Relaxed structures: GaAlP2

In GaAlP2, every Al atom was replaced by B or In. Each began in the structure of GaAlP2, and the atoms and the lattice relaxed within its symmetry.

GaAlP2 (P-4m2), relaxed in PBEsol (VASP):
{"group": "P-4m2", "cell": {"a": 3.859, "c": 10.902}, "sites": [["Al", "2g", 0, 0.5, 0.3743], ["Ga", "2g", 0, 0.5, 0.8757], ["P", "1b", 0.5, 0.5, 0], ["P", "1c", 0.5, 0.5, 0.5], ["P", "2e", 0, 0, 0.249]]}

GaAlP2 (P-4m2), relaxed in PW91 (GPAW):
{"group": "P-4m2", "cell": {"a": 3.907, "c": 11.032}, "sites": [["Al", "2g", 0, 0.5, 0.3757], ["Ga", "2g", 0, 0.5, 0.8743], ["P", "1b", 0.5, 0.5, 0], ["P", "1c", 0.5, 0.5, 0.5], ["P", "2e", 0, 0, 0.2522]]}

GaAlP2 (P-4m2), relaxed in MS2 (GPAW):
{"group": "P-4m2", "cell": {"a": 3.88, "c": 10.956}, "sites": [["Al", "2g", 0, 0.5, 0.3754], ["Ga", "2g", 0, 0.5, 0.8746], ["P", "1b", 0.5, 0.5, 0], ["P", "1c", 0.5, 0.5, 0.5], ["P", "2e", 0, 0, 0.2517]]}

GaBP2 (P-4m2), relaxed in PBEsol (VASP):
{"group": "P-4m2", "cell": {"a": 3.479, "c": 10.223}, "sites": [["B", "2g", 0, 0.5, 0.3939], ["Ga", "2g", 0, 0.5, 0.8566], ["P", "1b", 0.5, 0.5, 0], ["P", "1c", 0.5, 0.5, 0.5], ["P", "2e", 0, 0, 0.2895]]}

GaBP2 (P-4m2), relaxed in PW91 (GPAW):
{"group": "P-4m2", "cell": {"a": 3.522, "c": 10.4}, "sites": [["B", "2g", 0, 0.5, 0.3949], ["Ga", "2g", 0, 0.5, 0.8556], ["P", "1b", 0.5, 0.5, 0], ["P", "1c", 0.5, 0.5, 0.5], ["P", "2e", 0, 0, "7/24"]]}

GaBP2 (P-4m2), relaxed in MS2 (GPAW):
{"group": "P-4m2", "cell": {"a": 3.496, "c": 10.343}, "sites": [["B", "2g", 0, 0.5, 0.395], ["Ga", "2g", 0, 0.5, 0.8558], ["P", "1b", 0.5, 0.5, 0], ["P", "1c", 0.5, 0.5, 0.5], ["P", "2e", 0, 0, 0.2911]]}

GaInP2 (P-4m2), relaxed in PBEsol (VASP):
{"group": "P-4m2", "cell": {"a": 3.991, "c": 11.379}, "sites": [["Ga", "2g", 0, 0.5, 0.8846], ["In", "2g", 0, 0.5, 0.3654], ["P", "1b", 0.5, 0.5, 0], ["P", "1c", 0.5, 0.5, 0.5], ["P", "2e", 0, 0, 0.2297]]}

GaInP2 (P-4m2), relaxed in MS2 (GPAW):
{"group": "P-4m2", "cell": {"a": 4.016, "c": 11.451}, "sites": [["Ga", "2g", 0, 0.5, 0.8838], ["In", "2g", 0, 0.5, 0.3662], ["P", "1b", 0.5, 0.5, 0], ["P", "1c", 0.5, 0.5, 0.5], ["P", "2e", 0, 0, 0.2315]]}
